Relaxed structures: Si3N4

One point defect at a time was put into Si3N4: N vacancy (site 2 of 2); H interstitial. The perfect cell has 28 atoms. Its lattice was held, and the atoms relaxed.

A neutral N vacancy (site 2 of 2) in Si3N4 (P63/m), 28-atom cell, spin-polarized, relaxed in PBEsol (VASP):
{"group": "P-6", "cell": {"a": 7.627, "c": 5.822}, "sites": [["N", "1c", "1/3", "2/3", 0], ["N", "2i", "2/3", "1/3", 0.2504], ["N", "3j", 0.3273, 0.034, 0], ["N", "3k", 0.326, 0.0322, 0.5], ["N", "6l", 0.0349, 0.6978, 0.2507], ["Si", "3j", 0.1766, 0.7718, 0], ["Si", "3k", 0.1847, 0.7648, 0.5], ["Si", "6l", 0.4056, 0.1779, 0.2511]]}

A neutral H interstitial in Si3N4 (P63/m), 28-atom cell, relaxed in PBEsol (VASP):
29
Lattice="0 0 5.8223 7.627 0 0 -3.8135 6.6052 0" pbc="T T T"
Si 2.296 1.535 0.824
Si 5.235 1.181 0.897
N -1.01 2.24 0.896
N 3.854 2.237 0.91
Si 4.099 3.953 0.898
N 2.507 4.651 0.896
N -1.343 6.425 0.899
N 5.283 0.231 2.353
H 0.794 0.835 2.353
N 1.296 1.799 2.353
Si -0.259 2.774 2.353
N 0.086 4.442 2.353
N 4.932 4.419 2.353
Si 1.688 5.111 2.353
Si -1.314 5.481 2.353
Si 5.235 1.181 3.809
N -1.01 2.24 3.811
N 3.854 2.237 3.797
Si 4.099 3.953 3.808
N 2.507 4.651 3.811
N -1.343 6.425 3.807
Si 2.296 1.535 3.882
N 5.286 0.235 5.264
N 1.387 2.008 5.264
Si -0.194 2.736 5.264
N 0.068 4.442 5.264
N 4.914 4.448 5.264
Si 1.668 5.112 5.264
Si -1.31 5.488 5.264
